Relaxed structures: V4Co5Sb5

One point defect at a time was put into V4Co5Sb5: Sb-on-V antisite; Co vacancy (7-fold site). The perfect cell has 28 atoms. Its lattice was held, and the atoms relaxed.

V4Co5Sb5 (I-4), relaxed in HSE06:
{"group": "I-4", "cell": {"a": 8.961, "c": 5.708}, "sites": [["Co", "2c", 0, 0.5, 0.25], ["Co", "8g", 0.1064, 0.2157, 0.722], ["Sb", "2b", 0, 0, 0.5], ["Sb", "8g", 0.0885, 0.7178, 0.0123], ["V", "8g", 0.0973, 0.7003, 0.5097]]}

A neutral Sb-on-V antisite in V4Co5Sb5 (I-4), 28-atom cell, relaxed in r2SCAN:
28
Lattice="-4.5129 4.5129 2.8737 4.5129 4.5129 2.8737 0 9.0257 -5.7474" pbc="T T T"
V -0.866 10.871 -4.277
Co 0.965 11.641 -3.07
Co -2.586 10.003 -2.739
Sb -2.545 14.327 -1.563
V -1.793 8.145 -1.47
Sb 1.771 9.884 -1.473
Sb 2.582 12.814 -1.516
Sb 0.784 6.965 -1.37
Sb -0.873 11.003 -1.412
V -3.666 11.734 -1.404
Co 3.551 10.988 -0.132
Co -0.036 8.999 0.038
Co -1.929 12.502 0.133
Co 1.946 5.477 0.167
V 2.715 3.636 1.391
Sb 0.003 4.538 1.429
V -2.705 5.39 1.398
Sb -1.979 8.223 1.397
Sb 0.067 13.514 1.433
Sb 3.715 6.474 1.5
V 0.881 7.225 1.49
Sb 1.968 9.835 1.466
V -0.877 10.823 1.485
Co -0.953 6.461 2.713
Co 0.968 11.607 2.744
Co 2.592 8.053 3.045
Sb 0.803 7.071 4.363
Co 0.011 9.031 5.726

A neutral Sb-on-V antisite in V4Co5Sb5 (I-4), 28-atom cell, relaxed in PBEsol:
28
Lattice="-4.4883 4.4883 2.8578 4.4883 4.4883 2.8578 0 8.9766 -5.7156" pbc="T T T"
V -0.859 10.808 -4.256
Co 0.961 11.577 -3.053
Co -2.574 9.948 -2.724
Sb -2.522 14.242 -1.557
V -1.782 8.103 -1.46
Sb 1.757 9.828 -1.464
Sb 2.564 12.75 -1.511
Sb 0.773 6.92 -1.359
Sb -0.868 10.95 -1.406
V -3.648 11.672 -1.4
Co 3.53 10.928 -0.134
Co -0.038 8.951 0.04
Co -1.918 12.432 0.135
Co 1.935 5.447 0.169
V 2.704 3.617 1.384
Sb 0.003 4.515 1.423
V -2.692 5.36 1.392
Sb -1.977 8.183 1.389
Sb 0.067 13.44 1.426
Sb 3.7 6.446 1.493
V 0.877 7.189 1.479
Sb 1.965 9.777 1.461
V -0.872 10.762 1.476
Co -0.947 6.427 2.697
Co 0.962 11.544 2.729
Co 2.582 8.007 3.031
Sb 0.795 7.027 4.339
Co 0.012 8.982 5.693

A neutral Sb-on-V antisite in V4Co5Sb5 (I-4), 28-atom cell, relaxed in HSE06:
28
Lattice="-4.4805 4.4805 2.8538 4.4805 4.4805 2.8538 0 8.961 -5.7075" pbc="T T T"
V -0.862 10.791 -4.241
Co 0.952 11.552 -3.051
Co -2.561 9.924 -2.715
Sb -2.52 14.223 -1.557
V -1.778 8.086 -1.465
Sb 1.753 9.813 -1.465
Sb 2.555 12.722 -1.516
Sb 0.777 6.907 -1.356
Sb -0.863 10.929 -1.398
V -3.638 11.65 -1.392
Co 3.524 10.91 -0.139
Co -0.032 8.934 0.038
Co -1.917 12.418 0.133
Co 1.94 5.433 0.17
V 2.696 3.61 1.376
Sb 0.003 4.507 1.42
V -2.688 5.352 1.384
Sb -1.973 8.164 1.38
Sb 0.064 13.417 1.424
Sb 3.689 6.435 1.499
V 0.875 7.177 1.486
Sb 1.964 9.767 1.451
V -0.87 10.743 1.48
Co -0.941 6.422 2.69
Co 0.954 11.519 2.72
Co 2.567 8.004 3.031
Sb 0.797 7.012 4.339
Co 0.012 8.965 5.686

A neutral Co vacancy (7-fold site) in V4Co5Sb5 (I-4), 28-atom cell, spin-polarized, relaxed in r2SCAN:
27
Lattice="-4.5129 4.5129 2.8737 4.5129 4.5129 2.8737 0 9.0257 -5.7474" pbc="T T T"
V -0.869 10.846 -4.284
Co 0.979 11.603 -3.03
Co 4.508 13.54 -2.869
Co -2.579 9.998 -2.721
V -1.786 8.157 -1.466
V 1.801 9.91 -1.475
Sb 2.563 12.736 -1.476
Sb -2.561 14.323 -1.499
Sb -0.809 11.008 -1.401
V -3.641 11.731 -1.371
Sb 0.842 7.047 -1.302
Co 3.571 10.973 -0.116
Co 0.003 9.079 -0.035
Co -1.942 12.569 0.161
V 2.688 3.581 1.408
Sb 0.057 4.542 1.375
V -2.697 5.401 1.389
Sb 3.583 6.346 1.4
Sb -1.96 8.299 1.404
Sb 1.955 9.828 1.383
V 0.851 7.208 1.49
V -0.869 10.821 1.457
Sb 0.001 13.539 1.455
Co -0.982 6.452 2.709
Co 0.968 11.601 2.746
Co 2.605 8.048 3.017
Sb 0.808 7.079 4.37

A neutral Co vacancy (7-fold site) in V4Co5Sb5 (I-4), 28-atom cell, spin-polarized, relaxed in PBEsol:
27
Lattice="-4.4883 4.4883 2.8578 4.4883 4.4883 2.8578 0 8.9766 -5.7156" pbc="T T T"
V -0.861 10.79 -4.269
Co 0.986 11.553 -3.027
Co -2.559 9.945 -2.702
V 1.798 9.845 -1.461
Sb 2.551 12.673 -1.474
Sb -2.536 14.242 -1.493
V -1.769 8.104 -1.448
Sb -0.781 10.933 -1.385
V -3.616 11.671 -1.366
Sb 0.849 6.953 -1.289
Co 3.557 10.909 -0.116
Co -0.004 0.015 0
Co 0.013 8.975 -0.012
Co -1.925 12.494 0.167
Sb 0.064 4.532 1.342
V 2.658 3.572 1.373
V -2.693 5.377 1.384
Sb 3.537 6.312 1.382
Sb -1.998 8.278 1.419
Sb 1.955 9.773 1.379
Sb 0.011 13.465 1.444
V 0.823 7.199 1.477
V -0.868 10.773 1.45
Co -0.977 6.438 2.694
Co 0.961 11.539 2.74
Co 2.586 8.003 2.998
Sb 0.798 7.04 4.352
